Relaxed structures: IrCo6Pt

In IrCo6Pt, every Ir atom was replaced by Ni or Rh. Each began in the structure of IrCo6Pt, and the atoms and the lattice relaxed within its symmetry.

IrCo6Pt (P-6m2), spin-polarized, relaxed in LDA:
{"group": "P-6m2", "cell": {"a": 5.049, "c": 4.03}, "sites": [["Co", "3j", 0.5075, 0.0149, 0], ["Co", "3k", 0.3428, 0.1714, 0.5], ["Ir", "1a", 0, 0, 0], ["Pt", "1d", "1/3", "2/3", 0.5]]}

IrCo6Pt (P-6m2), spin-polarized, relaxed in r2SCAN+rVV10:
{"group": "P-6m2", "cell": {"a": 5.152, "c": 4.094}, "sites": [["Co", "3j", 0.5069, 0.0138, 0], ["Co", "3k", 0.3457, 0.1728, 0.5], ["Ir", "1a", 0, 0, 0], ["Pt", "1d", "1/3", "2/3", 0.5]]}

NiCo6Pt (P-6m2), spin-polarized, relaxed in LDA:
{"group": "P-6m2", "cell": {"a": 4.983, "c": 3.99}, "sites": [["Co", "3j", 0.5082, 0.0164, 0], ["Co", "3k", 0.3338, 0.1669, 0.5], ["Ni", "1a", 0, 0, 0], ["Pt", "1d", "1/3", "2/3", 0.5]]}

NiCo6Pt (P-6m2), spin-polarized, relaxed in r2SCAN+rVV10:
{"group": "P-6m2", "cell": {"a": 5.069, "c": 4.045}, "sites": [["Co", "3j", 0.5091, 0.0182, 0], ["Co", "3k", 0.336, 0.168, 0.5], ["Ni", "1a", 0, 0, 0], ["Pt", "1d", "1/3", "2/3", 0.5]]}

RhCo6Pt (P-6m2), spin-polarized, relaxed in LDA:
{"group": "P-6m2", "cell": {"a": 5.058, "c": 4.026}, "sites": [["Co", "3j", 0.5083, 0.0166, 0], ["Co", "3k", 0.3462, 0.1731, 0.5], ["Pt", "1d", "1/3", "2/3", 0.5], ["Rh", "1a", 0, 0, 0]]}

RhCo6Pt (P-6m2), spin-polarized, relaxed in r2SCAN+rVV10:
{"group": "P-6m2", "cell": {"a": 5.15, "c": 4.077}, "sites": [["Co", "3j", 0.5084, 0.0168, 0], ["Co", "3k", 0.3476, 0.1738, 0.5], ["Pt", "1d", "1/3", "2/3", 0.5], ["Rh", "1a", 0, 0, 0]]}
